Relaxed structures: MgGa2HfO6

One point defect at a time was put into MgGa2HfO6: O vacancy (site 2 of 2); Mg-on-Ga antisite (site 1 of 2); Cu interstitial. The perfect cell has 40 atoms. Its lattice was held, and the atoms relaxed.

A neutral O vacancy (site 2 of 2) in MgGa2HfO6 (R3), 40-atom cell, relaxed in r2SCAN (VASP):
39
Lattice="-5.1306 2.9621 -4.595 5.1306 2.9621 -4.595 0 -5.9243 -4.595" pbc="T T T"
Hf -2.548 -1.422 -11.411
O -0.678 -1.567 -10.59
O 1.736 0.114 -10.577
O -0.964 1.43 -10.541
Ga -0.01 0.054 -9.767
Mg -5.119 -2.953 -9.189
O 3.594 -0.092 -8.372
O 1.033 4.349 -8.362
O -1.873 -3.061 -8.34
O 3.266 -3.063 -8.347
O -4.292 -1.326 -8.295
O -1.427 -0.121 -8.328
O 0.761 1.327 -8.288
O -1.713 3.155 -8.3
Ga 2.232 -1.449 -8.015
Ga -2.548 -1.452 -7.526
Ga 0.009 2.957 -7.548
Hf 5.056 -0.042 -6.861
Hf 0.052 0.03 -6.773
O -0.973 -1.574 -6.092
O -3.286 -0.122 -6.07
O -0.725 -4.544 -6.026
O 1.707 -2.84 -5.95
O -0.863 1.638 -6.037
O 4.292 1.657 -6.05
O -3.558 2.9 -6.048
O 1.552 2.913 -6.021
O 1.828 -0.013 -5.931
Ga -2.611 1.46 -5.193
Ga 0.005 -2.971 -5.14
Ga 2.593 1.509 -5.118
Mg 2.569 -1.466 -4.65
Mg -2.538 -1.471 -4.607
Mg -0.054 2.883 -4.634
O -1.703 0.187 -3.763
O 0.71 -1.599 -3.736
O 1.022 1.45 -3.684
Ga 0.038 -0.017 -2.915
Hf -2.54 1.475 -2.292

A neutral O vacancy (site 2 of 2) in MgGa2HfO6 (R3), 40-atom cell, relaxed in PBEsol (VASP):
39
Lattice="-5.1361 2.9653 -4.5924 5.1361 2.9653 -4.5924 0 -5.9307 -4.5924" pbc="T T T"
Hf -2.55 -1.425 -11.405
O -0.683 -1.569 -10.581
O 1.737 0.107 -10.561
O -0.965 1.428 -10.538
Ga -0.011 0.052 -9.765
Mg -5.125 -2.956 -9.18
O 3.604 -0.095 -8.368
O 1.037 4.354 -8.354
O -1.88 -3.066 -8.331
O 3.267 -3.072 -8.341
O -4.295 -1.324 -8.289
O -1.426 -0.115 -8.319
O 0.762 1.322 -8.278
O -1.715 3.157 -8.29
Ga 2.233 -1.451 -8.012
Ga 0.012 2.959 -7.555
Ga -2.548 -1.451 -7.535
Hf -2.543 -4.453 -6.879
Hf 5.061 -0.042 -6.858
Hf 0.05 0.034 -6.764
O -0.973 -1.575 -6.095
O -3.293 -0.124 -6.067
O -0.726 -4.551 -6.023
O 1.707 -2.838 -5.954
O -0.865 1.637 -6.027
O 4.299 1.658 -6.046
O -3.561 2.905 -6.044
O 1.551 2.92 -6.016
O 1.833 -0.012 -5.93
Ga -2.617 1.46 -5.197
Ga 0.006 -2.974 -5.148
Ga 2.597 1.514 -5.122
Mg -2.54 -1.474 -4.602
Mg 2.573 -1.468 -4.643
Mg -0.054 2.892 -4.622
O -1.708 0.19 -3.758
O 0.711 -1.601 -3.733
O 1.027 1.451 -3.679
Ga 0.037 -0.015 -2.926

A neutral Mg-on-Ga antisite (site 1 of 2) in MgGa2HfO6 (R3), 40-atom cell, spin-polarized, relaxed in r2SCAN (VASP):
{"group": "R3", "cell": {"a": 10.261, "c": 13.785}, "sites": [["Ga", "3a", 0, 0, 0.7081], ["Ga", "9b", 0.0002, 0.4996, 0.2121], ["Ga", "9b", 0.1671, 0.8323, 0.0407], ["Hf", "3a", 0, 0, 0.4972], ["Hf", "9b", 0.1659, 0.8297, 0.8301], ["Mg", "3a", 0, 0, 0.0023], ["Mg", "3a", 0, 0, 0.2093], ["Mg", "9b", 0.166, 0.3337, 0.3331], ["O", "9b", 0.0082, 0.3512, 0.1068], ["O", "9b", 0.0083, 0.6558, 0.6039], ["O", "9b", 0.0091, 0.1542, 0.6053], ["O", "9b", 0.0107, 0.851, 0.1036], ["O", "9b", 0.0109, 0.1847, 0.937], ["O", "9b", 0.0122, 0.826, 0.4385], ["O", "9b", 0.1712, 0.4786, 0.9411], ["O", "9b", 0.1759, 0.6862, 0.4388]]}

A neutral Mg-on-Ga antisite (site 1 of 2) in MgGa2HfO6 (R3), 40-atom cell, spin-polarized, relaxed in PBEsol (VASP):
{"group": "R3", "cell": {"a": 10.272, "c": 13.777}, "sites": [["Ga", "3a", 0, 0, 0.7088], ["Ga", "9b", 0.1657, 0.3334, 0.5462], ["Ga", "9b", 0.167, 0.3347, 0.0412], ["Hf", "3a", 0, 0, 0.4969], ["Hf", "9b", 0.1657, 0.8295, 0.8302], ["Mg", "3a", 0, 0, 0.0015], ["Mg", "3a", 0, 0, 0.2102], ["Mg", "9b", 0.166, 0.3335, 0.3328], ["O", "9b", 0.0077, 0.3513, 0.1069], ["O", "9b", 0.0086, 0.656, 0.6037], ["O", "9b", 0.0088, 0.1536, 0.6049], ["O", "9b", 0.011, 0.851, 0.1037], ["O", "9b", 0.0112, 0.1847, 0.9369], ["O", "9b", 0.0121, 0.8261, 0.4383], ["O", "9b", 0.1713, 0.4779, 0.941], ["O", "9b", 0.1758, 0.686, 0.4386]]}

A neutral Cu interstitial in MgGa2HfO6 (R3), 40-atom cell, relaxed in r2SCAN (VASP):
{"group": "R3", "cell": {"a": 10.261, "c": 13.785}, "sites": [["Cu", "3a", 0, 0, 0.8559], ["Ga", "3a", 0, 0, 0.2242], ["Ga", "3a", 0, 0, 0.6882], ["Ga", "9b", 0.0002, 0.4975, 0.7092], ["Ga", "9b", 0.005, 0.5012, 0.2138], ["Hf", "3a", 0, 0, 0.4866], ["Hf", "9b", 0.1657, 0.8311, 0.8316], ["Mg", "3a", 0, 0, 0.0231], ["Mg", "9b", 0.1646, 0.8306, 0.3328], ["O", "9b", 0.0045, 0.3528, 0.1061], ["O", "9b", 0.0092, 0.1836, 0.941], ["O", "9b", 0.0112, 0.8235, 0.4362], ["O", "9b", 0.0113, 0.6552, 0.6043], ["O", "9b", 0.0129, 0.853, 0.1108], ["O", "9b", 0.1497, 0.0005, 0.5979], ["O", "9b", 0.1686, 0.6777, 0.4301], ["O", "9b", 0.1722, 0.4849, 0.9415]]}

A neutral Cu interstitial in MgGa2HfO6 (R3), 40-atom cell, relaxed in PBEsol (VASP):
{"group": "R3", "cell": {"a": 10.272, "c": 13.777}, "sites": [["Cu", "3a", 0, 0, 0.8547], ["Ga", "3a", 0, 0, 0.2253], ["Ga", "3a", 0, 0, 0.6876], ["Ga", "9b", 0.0005, 0.4983, 0.71], ["Ga", "9b", 0.0048, 0.5014, 0.2143], ["Hf", "3a", 0, 0, 0.486], ["Hf", "9b", 0.1654, 0.8317, 0.8318], ["Mg", "3a", 0, 0, 0.0234], ["Mg", "9b", 0.165, 0.8312, 0.3323], ["O", "9b", 0.0045, 0.3523, 0.1059], ["O", "9b", 0.0094, 0.1832, 0.9408], ["O", "9b", 0.0114, 0.6552, 0.6044], ["O", "9b", 0.0115, 0.8236, 0.436], ["O", "9b", 0.0124, 0.8523, 0.1113], ["O", "9b", 0.1494, 0.0005, 0.5973], ["O", "9b", 0.1687, 0.6785, 0.4301], ["O", "9b", 0.1724, 0.4843, 0.9414]]}
